Relaxed structures: V4AgTe8

One point defect at a time was put into V4AgTe8: Te vacancy (4-fold site); Ag-on-Te antisite (4-fold site); V interstitial. The perfect cell has 26 atoms. Its lattice was held, and the atoms relaxed.

V4AgTe8 (I-4m2), spin-polarized, relaxed in r2SCAN:
{"group": "I-4m2", "cell": {"a": 7.881, "c": 11.146}, "sites": [["Ag", "2a", 0, 0, 0], ["Te", "8i", 0, 0.2586, 0.3706], ["Te", "8i", 0, 0.2798, 0.8602], ["V", "8i", 0, 0.2184, 0.6091]]}

A neutral Te vacancy (4-fold site) in V4AgTe8 (I-4m2), 26-atom cell, spin-polarized, relaxed in r2SCAN:
25
Lattice="5.5731 -5.5731 0 5.5731 5.5731 0 0 0 11.1461" pbc="T T T"
V 4.3 -1.198 1.24
V 6.771 1.273 1.24
Te 4.1 1.473 1.439
Te 1.51 -1.51 1.517
Te 6.974 -1.401 1.545
Te 4.012 -4.012 1.571
Te 4.067 -1.616 4.019
Te 7.189 1.506 4.019
Te 1.489 1.411 4.159
Te 4.162 4.084 4.159
V 1.264 -1.264 4.292
V 4.411 -4.411 4.366
Ag 5.454 0.119 5.505
V 1.268 1.047 6.786
V 4.526 4.305 6.786
Te 4.193 -4.193 7.01
Te 1.535 -1.535 6.995
Te 3.963 1.61 7.142
Te 7.069 -3.893 9.505
Te 9.466 -1.496 9.505
Te 4.143 -1.406 9.719
Te 6.979 1.431 9.719
V 4.318 1.255 9.925
V 6.77 -1.197 10.124
Ag 5.536 -5.536 11.047

A neutral Te vacancy (4-fold site) in V4AgTe8 (I-4m2), 26-atom cell, spin-polarized, relaxed in PBEsol:
25
Lattice="5.4434 -5.4434 0 5.4434 5.4434 0 0 0 10.8868" pbc="T T T"
V 4.231 -1.149 1.199
V 6.593 1.212 1.199
Te 3.967 1.477 1.434
Te 3.918 -3.918 1.541
Te 1.486 -1.486 1.501
Te 6.857 -1.414 1.518
Te 3.973 -1.576 3.943
Te 7.019 1.47 3.943
Te 1.482 1.414 4.01
Te 4.029 3.961 4.01
V 1.214 -1.214 4.235
V 4.325 -4.325 4.294
Ag 5.423 0.021 5.485
V 1.197 1.019 6.588
V 4.425 4.247 6.588
Te 4.05 -4.05 6.892
Te 1.527 -1.527 6.864
Te 3.864 1.579 6.959
Te 6.906 -3.793 9.262
Te 9.236 -1.462 9.262
Te 3.996 -1.403 9.455
Te 6.847 1.447 9.455
V 4.233 1.21 9.71
V 6.573 -1.129 9.87
Ag 5.413 -5.413 10.783

A neutral Ag-on-Te antisite (4-fold site) in V4AgTe8 (I-4m2), 26-atom cell, spin-polarized, relaxed in r2SCAN:
26
Lattice="5.5731 -5.5731 0 5.5731 5.5731 0 0 0 11.1461" pbc="T T T"
V 4.312 -1.189 1.227
V 6.763 1.261 1.227
Te 4.096 1.477 1.414
Te 1.515 -1.515 1.544
Te 6.983 -1.41 1.473
Te 3.996 -3.996 1.569
Te 4.052 -1.566 4.036
Te 7.139 1.521 4.036
Te 1.448 1.44 4.135
Te 4.133 4.125 4.135
V 1.236 -1.236 4.324
V 4.368 -4.368 4.36
Ag 5.668 -0.094 5.682
V 1.233 1.112 6.764
V 4.461 4.34 6.764
Te 4.161 -4.161 7.006
Te 1.49 -1.49 7
Te 3.993 1.581 7.085
Ag 7.266 -1.693 7.246
Te 7.073 -3.935 9.52
Te 9.509 -1.5 9.52
Te 4.127 -1.404 9.696
Te 6.977 1.446 9.696
V 4.314 1.259 9.893
V 6.76 -1.187 10.025
Ag 5.536 -5.536 11.094

A neutral Ag-on-Te antisite (4-fold site) in V4AgTe8 (I-4m2), 26-atom cell, spin-polarized, relaxed in PBEsol:
26
Lattice="5.4434 -5.4434 0 5.4434 5.4434 0 0 0 10.8868" pbc="T T T"
V 4.239 -1.137 1.174
V 6.58 1.204 1.174
Te 3.964 1.479 1.411
Te 3.892 -3.892 1.548
Te 1.486 -1.486 1.517
Te 6.859 -1.415 1.453
Te 3.944 -1.511 3.943
Te 6.955 1.499 3.943
Te 6.883 -3.988 3.994
Te 9.431 -1.44 3.994
V 1.173 -1.173 4.247
V 4.275 -4.275 4.284
Ag 5.582 -0.139 5.597
V 1.17 1.097 6.577
V 4.346 4.273 6.577
Te 4.02 -4.02 6.893
Te 1.47 -1.47 6.868
Te 3.902 1.542 6.919
Ag 7.132 -1.689 7.106
Te 6.939 -3.859 9.295
Te 9.303 -1.495 9.295
Te 3.995 -1.422 9.434
Te 6.866 1.448 9.434
V 4.25 1.193 9.683
V 6.583 -1.139 9.772
Ag 5.403 -5.403 10.838

A neutral V interstitial in V4AgTe8 (I-4m2), 26-atom cell, spin-polarized, relaxed in r2SCAN:
27
Lattice="5.5731 -5.5731 0 5.5731 5.5731 0 0 0 11.1461" pbc="T T T"
V 4.184 -1.389 1.239
V 6.84 1.267 1.179
Te 6.905 -1.43 1.443
Te 4.143 1.332 1.443
V 4.089 4.089 1.419
Te 9.577 1.395 1.604
Te 6.968 4.004 1.604
Te 3.998 -1.575 4.037
Te 7.154 1.581 4.037
Te 1.455 1.455 4.133
Te 4.14 4.14 4.181
V 4.373 -4.323 4.408
V 1.25 -1.2 4.408
Ag 5.576 0.003 5.536
V 1.234 1.234 6.773
V 4.343 4.343 6.843
Te 4.155 -4.119 7.049
Te 1.454 -1.418 7.049
Te 7.141 -1.526 7.112
Te 4.047 1.568 7.112
Te 1.621 1.621 9.515
Te 4.123 -1.45 9.675
Te 7.031 1.458 9.673
Te 4.019 4.019 9.693
V 6.779 -1.197 9.894
V 4.376 1.206 9.894
Ag 0.135 0.135 11.017

A neutral V interstitial in V4AgTe8 (I-4m2), 26-atom cell, spin-polarized, relaxed in PBEsol:
27
Lattice="5.4434 -5.4434 0 5.4434 5.4434 0 0 0 10.8868" pbc="T T T"
V 4.287 -1.156 1.102
V 6.539 1.096 1.162
V 4.106 4.106 1.393
Te 6.812 -1.523 1.484
Te 3.921 1.368 1.484
Te 9.29 1.412 1.524
Te 6.856 3.846 1.524
Te 3.882 -1.562 3.87
Te 6.927 1.483 3.912
Te 1.408 1.408 3.973
Te 3.927 3.927 4.12
V 9.679 1.137 4.269
V 6.58 4.236 4.269
Ag 5.393 -0.051 5.424
V 1.201 1.201 6.586
V 4.306 4.306 6.685
Te 4.033 -3.965 6.878
Te 1.478 -1.41 6.878
Te 6.988 -1.47 6.986
Te 3.974 1.544 6.986
Te 1.624 1.624 9.286
Te 4.009 -1.434 9.409
Te 6.915 1.471 9.467
Te 3.935 3.935 9.505
V 6.607 -1.123 9.74
V 4.321 1.164 9.74
Ag 0.183 0.183 10.78
